Relaxed structures: Ag2GeSbS4

In Ag2GeSbS4, one S atom in 16 (site 2 of 3) was replaced by N, As or Se. All runs used one cell of 32 atoms, in which the atoms and the lattice relaxed.

Ag2GeSbS4 (Pmn21), relaxed in PBEsol:
{"group": "Pmn2_1", "cell": {"a": 9.886, "b": 6.026, "c": 5.63}, "sites": [["Ag", "4b", 0.246, 0.8076, 0.0385], ["Ge", "2a", 0, 0.6896, 0.5444], ["S", "2a", 0, 0.3, 0.605], ["S", "2a", 0, 0.6837, 0.1167], ["S", "4b", 0.2375, 0.7683, 0.5839], ["Sb", "2a", 0, 0.2741, 0.0526]]}

Ag2GeSbS4 (Pmn21), relaxed in HISS:
{"group": "Pmn2_1", "cell": {"a": 9.683, "b": 6.269, "c": 5.977}, "sites": [["Ag", "4b", 0.2469, 0.8164, 0.0189], ["Ge", "2a", 0, 0.6776, 0.5324], ["S", "2a", 0, 0.3183, 0.6301], ["S", "2a", 0, 0.6623, 0.1395], ["S", "4b", 0.2306, 0.774, 0.5908], ["Sb", "2a", 0, 0.2834, 0.0419]]}

Ag2GeSbS4 (Pmn21), relaxed in HSE06:
{"group": "Pmn2_1", "cell": {"a": 9.711, "b": 6.294, "c": 6.001}, "sites": [["Ag", "4b", 0.247, 0.8175, 0.0179], ["Ge", "2a", 0, 0.6776, 0.534], ["S", "2a", 0, 0.3155, 0.6284], ["S", "2a", 0, 0.6662, 0.1381], ["S", "4b", 0.232, 0.7749, 0.5921], ["Sb", "2a", 0, 0.2849, 0.0429]]}

N substituting for S (site 2 of 3) in Ag2GeSbS4 (Pmn21), 1 in 16, relaxed in r2SCAN:
32
Lattice="0 6.2411 5.9643 0 -6.2548 5.9786 9.6532 0 0" pbc="T T T"
S 0 -1.933 2.297
S 2.044 1.303 2.397
S 7.609 1.303 2.397
Sb 4.827 1.727 2.714
Ag 2.496 -1.278 2.822
Ag 7.157 -1.278 2.822
Ge 0 2.225 2.829
S 4.827 -4.331 5.226
S 0 -4.109 5.172
S 4.827 1.992 5.153
S 0 2.14 5.157
S 2.519 4.833 5.346
S 7.134 4.833 5.346
S 2.868 -1.275 5.36
S 6.786 -1.275 5.36
Ge 4.827 4.319 5.602
Ag 2.363 -5.12 5.836
Ag 7.291 -5.12 5.836
Sb 0 4.591 5.772
Ge 4.827 -2.149 5.91
Ag 2.367 1.291 5.872
Ag 7.286 1.291 5.872
Sb 0 -1.847 6.203
S 4.827 4.079 8.002
N 0 -2.304 8.143
S 4.827 -2.136 8.192
S 2.26 1.381 8.424
S 7.393 1.381 8.424
Sb 4.827 1.663 8.624
Ge 0 2.011 8.747
Ag 1.82 -1.085 8.87
Ag 7.833 -1.085 8.87

N substituting for S (site 2 of 3) in Ag2GeSbS4 (Pmn21), 1 in 16, relaxed in PBEsol:
32
Lattice="0 6.1083 5.8936 0 -6.127 5.9133 9.5398 0 0" pbc="T T T"
S 0 -1.82 2.319
S 2.08 1.265 2.363
S 7.46 1.265 2.363
Sb 4.77 1.679 2.649
Ag 2.494 -1.245 2.795
Ag 7.045 -1.245 2.795
Ge 0 2.161 2.809
S 0 -4.088 5.124
S 4.77 1.884 5.121
S 0 2.05 5.143
S 4.77 -4.292 5.187
S 2.779 -1.257 5.287
S 6.76 -1.257 5.287
S 2.489 4.743 5.261
S 7.05 4.743 5.261
Ge 4.77 4.216 5.483
Sb 0 4.536 5.708
Ag 2.338 -4.997 5.782
Ag 7.202 -4.997 5.782
Ag 2.337 1.245 5.809
Ag 7.202 1.245 5.809
Ge 4.77 -2.103 5.863
Sb 0 -1.783 6.098
S 4.77 4.03 7.894
N 0 -2.232 8.06
S 4.77 -2.018 8.148
S 2.235 1.335 8.31
S 7.305 1.335 8.31
Sb 4.77 1.591 8.488
Ge 0 1.979 8.622
Ag 1.772 -1.069 8.785
Ag 7.768 -1.069 8.785

N substituting for S (site 2 of 3) in Ag2GeSbS4 (Pmn21), 1 in 16, relaxed in HSE06:
32
Lattice="0 6.3407 5.9949 0 -6.3281 5.9814 9.6323 0 0" pbc="T T T"
S 0 -1.997 2.276
S 2.029 1.333 2.418
S 7.603 1.333 2.418
Sb 4.816 1.78 2.734
Ag 2.474 -1.268 2.842
Ag 7.158 -1.268 2.842
Ge 0 2.282 2.831
S 4.816 -4.338 5.216
S 0 -4.153 5.173
S 4.816 2.063 5.16
S 0 2.211 5.156
S 2.86 -1.285 5.386
S 6.772 -1.285 5.386
S 2.509 4.92 5.374
S 7.123 4.92 5.374
Ge 4.816 4.392 5.625
Sb 0 4.634 5.798
Ag 2.361 -5.21 5.859
Ag 7.271 -5.21 5.859
Ge 4.816 -2.17 5.917
Ag 2.375 1.301 5.901
Ag 7.257 1.301 5.901
Sb 0 -1.908 6.193
S 4.816 4.147 8.029
N 0 -2.329 8.131
S 4.816 -2.177 8.193
S 2.254 1.419 8.452
S 7.378 1.419 8.452
Sb 4.816 1.752 8.659
Ge 0 2.05 8.773
Ag 1.806 -1.064 8.895
Ag 7.826 -1.064 8.895

As substituting for S (site 2 of 3) in Ag2GeSbS4 (Pmn21), 1 in 16, relaxed in r2SCAN:
32
Lattice="0 6.3524 6.1073 0 -6.2829 6.0356 9.6394 0 0" pbc="T T T"
S 4.82 -2.109 2.11
S 0 -2.042 2.226
S 2.048 1.288 2.468
S 7.592 1.288 2.468
Ag 2.443 -1.279 2.777
Ag 7.197 -1.279 2.777
Sb 4.82 1.785 2.856
Ge 0 2.2 2.967
S 0 -4.168 5.159
S 4.82 -4.326 5.345
S 2.882 -1.238 5.343
S 6.757 -1.238 5.343
S 0 2.066 5.304
S 4.82 2.115 5.284
S 2.534 4.926 5.546
S 7.105 4.926 5.546
Sb 0 -1.8 5.808
Ge 4.82 4.448 5.828
Sb 0 4.542 5.841
Ag 2.324 -5.171 5.952
Ag 7.316 -5.171 5.952
Ge 4.82 -2.135 5.958
Ag 2.411 1.247 6.06
Ag 7.228 1.247 6.06
S 4.82 -2.071 8.278
As 0 -1.761 8.382
S 2.312 1.509 8.591
S 7.327 1.509 8.591
Sb 4.82 1.84 8.863
Ge 0 2 8.857
Ag 2.429 -1.056 9.03
Ag 7.21 -1.056 9.03

As substituting for S (site 2 of 3) in Ag2GeSbS4 (Pmn21), 1 in 16, relaxed in PBEsol:
32
Lattice="0 6.1902 6.0315 0 -6.1512 5.9906 9.5166 0 0" pbc="T T T"
S 4.758 -1.981 2.135
S 0 -1.982 2.227
S 2.031 1.241 2.395
S 7.485 1.241 2.395
Ag 2.4 -1.262 2.802
Ag 7.117 -1.262 2.802
Sb 4.758 1.722 2.809
Ge 0 2.213 2.942
S 0 -4.14 5.108
S 4.758 -4.303 5.321
S 2.71 -1.27 5.311
S 6.807 -1.27 5.311
S 0 1.952 5.263
S 4.758 1.982 5.267
S 2.503 4.811 5.477
S 7.014 4.811 5.477
Sb 0 -1.727 5.703
Ge 4.758 4.331 5.769
Sb 0 4.45 5.753
Ag 2.293 -5.028 5.88
Ag 7.224 -5.028 5.88
Ge 4.758 -2.08 5.9
Ag 2.376 1.17 5.977
Ag 7.141 1.17 5.977
S 4.758 -1.975 8.247
As 0 -1.613 8.33
S 2.291 1.438 8.463
S 7.226 1.438 8.463
Ge 0 1.888 8.737
Sb 4.758 1.776 8.758
Ag 2.445 -1.066 8.966
Ag 7.072 -1.066 8.966

As substituting for S (site 2 of 3) in Ag2GeSbS4 (Pmn21), 1 in 16, relaxed in HSE06:
32
Lattice="0 6.4358 6.111 0 -6.3915 6.0663 9.6198 0 0" pbc="T T T"
S 4.81 -2.166 2.127
S 0 -2.121 2.21
S 2.04 1.296 2.482
S 7.58 1.296 2.482
Ag 2.424 -1.286 2.806
Ag 7.196 -1.286 2.806
Sb 4.81 1.856 2.844
Ge 0 2.209 2.97
S 0 -4.229 5.159
S 0 2.101 5.299
S 4.81 2.181 5.264
S 4.81 -4.353 5.355
S 2.87 -1.274 5.382
S 6.75 -1.274 5.382
S 2.526 4.993 5.561
S 7.094 4.993 5.561
Sb 0 -1.887 5.832
Ge 4.81 4.51 5.848
Sb 0 4.555 5.839
Ag 2.308 -5.289 5.991
Ag 7.312 -5.289 5.991
Ge 4.81 -2.175 5.981
Ag 2.438 1.241 6.069
Ag 7.182 1.241 6.069
S 4.81 -2.133 8.293
As 0 -1.865 8.402
S 2.312 1.509 8.603
S 7.307 1.509 8.603
Sb 4.81 1.89 8.894
Ge 0 2.008 8.856
Ag 2.39 -1.051 9.078
Ag 7.23 -1.051 9.078

Se substituting for S (site 2 of 3) in Ag2GeSbS4 (Pmn21), 1 in 16, relaxed in r2SCAN:
32
Lattice="0 6.2098 6.0158 0 -6.2422 6.0492 9.7793 0 0" pbc="T T T"
S 4.89 -2 2.211
S 0 -2.03 2.252
S 1.981 1.248 2.33
S 7.799 1.248 2.33
Sb 4.89 1.814 2.816
Ag 2.476 -1.282 2.939
Ag 7.304 -1.282 2.939
Ge 0 2.11 2.944
S 0 -4.189 5.129
S 0 2.001 5.242
S 4.89 -4.286 5.301
S 4.89 1.967 5.251
S 2.576 -1.447 5.487
S 7.203 -1.447 5.487
S 2.571 4.764 5.524
S 7.209 4.764 5.524
Sb 0 -1.763 5.641
Ag 2.405 -5.092 5.792
Ag 7.374 -5.092 5.792
Ge 4.89 -1.957 5.797
Ge 4.89 4.327 5.822
Sb 0 4.47 5.8
Ag 2.447 1.087 5.944
Ag 7.333 1.087 5.944
S 4.89 -2.077 8.25
Se 0 -1.817 8.338
S 2.351 1.435 8.476
S 7.428 1.435 8.476
Sb 4.89 1.775 8.796
Ge 0 1.864 8.754
Ag 2.582 -1.058 9.058
Ag 7.197 -1.058 9.058

Se substituting for S (site 2 of 3) in Ag2GeSbS4 (Pmn21), 1 in 16, relaxed in PBEsol (doubtful: it relaxed to a cell whose proportions differ from the given one's by over 8%):
32
Lattice="0 5.788 5.8775 0 -5.8138 5.9055 9.8724 0 0" pbc="T T T"
S 4.936 -1.766 2.174
S 0 -1.722 2.24
S 2.345 1.349 2.402
S 7.528 1.349 2.402
Sb 4.936 1.558 2.647
Ge 0 1.721 2.735
Ag 2.481 -1.175 2.825
Ag 7.391 -1.175 2.825
S 0 -4.056 5.106
S 0 1.723 5.131
S 4.936 -4.113 5.185
S 4.936 1.7 5.166
S 2.593 -1.391 5.328
S 7.279 -1.391 5.328
S 2.59 4.413 5.361
S 7.282 4.413 5.361
Sb 0 -1.59 5.525
Ge 4.936 -1.778 5.634
Ge 4.936 4.033 5.649
Sb 0 4.182 5.596
Ag 2.45 -4.658 5.804
Ag 7.423 -4.658 5.804
Ag 2.473 1.121 5.782
Ag 7.399 1.121 5.782
S 4.936 -1.804 8.041
Se 0 -1.622 8.182
S 2.356 1.383 8.276
S 7.517 1.383 8.276
Sb 4.936 1.573 8.543
Ge 0 1.725 8.587
Ag 2.582 -1.116 8.777
Ag 7.29 -1.116 8.777

Se substituting for S (site 2 of 3) in Ag2GeSbS4 (Pmn21), 1 in 16, relaxed in HISS:
32
Lattice="0 6.2964 6.0192 0 -6.2908 6.0129 9.7359 0 0" pbc="T T T"
S 0 -2.093 2.198
S 4.868 -2.065 2.183
S 1.961 1.279 2.373
S 7.775 1.279 2.373
Sb 4.868 1.884 2.834
Ag 2.444 -1.295 2.912
Ag 7.292 -1.295 2.912
Ge 0 2.138 2.942
S 0 -4.17 5.091
S 0 2.088 5.213
S 4.868 2.073 5.226
S 4.868 -4.264 5.255
S 2.563 -1.446 5.468
S 7.173 -1.446 5.468
S 2.559 4.853 5.527
S 7.176 4.853 5.527
Sb 0 -1.791 5.625
Ag 2.389 -5.132 5.79
Ag 7.347 -5.132 5.79
Ge 4.868 -1.964 5.76
Ge 4.868 4.404 5.824
Sb 0 4.509 5.789
Ag 2.446 1.087 5.944
Ag 7.29 1.087 5.944
S 4.868 -2.111 8.198
Se 0 -1.875 8.279
S 2.34 1.473 8.476
S 7.396 1.473 8.476
Ge 0 1.913 8.741
Sb 4.868 1.846 8.795
Ag 2.547 -1.04 9.012
Ag 7.189 -1.04 9.012

Se substituting for S (site 2 of 3) in Ag2GeSbS4 (Pmn21), 1 in 16, relaxed in HSE06:
32
Lattice="0 6.3185 6.0522 0 -6.3176 6.0508 9.7555 0 0" pbc="T T T"
S 0 -2.088 2.217
S 4.878 -2.052 2.208
S 1.979 1.277 2.371
S 7.776 1.277 2.371
Sb 4.878 1.899 2.847
Ag 2.447 -1.292 2.94
Ag 7.309 -1.292 2.94
Ge 0 2.143 2.96
S 0 -4.21 5.121
S 0 2.072 5.248
S 4.878 -4.298 5.298
S 4.878 2.067 5.265
S 2.565 -1.45 5.492
S 7.191 -1.45 5.492
Sb 0 -1.806 5.648
S 2.561 4.873 5.552
S 7.194 4.873 5.552
Ag 2.391 -5.164 5.826
Ag 7.364 -5.164 5.826
Ge 4.878 -1.974 5.795
Sb 0 4.522 5.813
Ge 4.878 4.42 5.856
Ag 2.456 1.079 5.984
Ag 7.3 1.079 5.984
S 4.878 -2.095 8.257
Se 0 -1.876 8.333
S 2.347 1.47 8.512
S 7.409 1.47 8.512
Ge 0 1.916 8.782
Sb 4.878 1.855 8.846
Ag 2.553 -1.035 9.081
Ag 7.202 -1.035 9.081
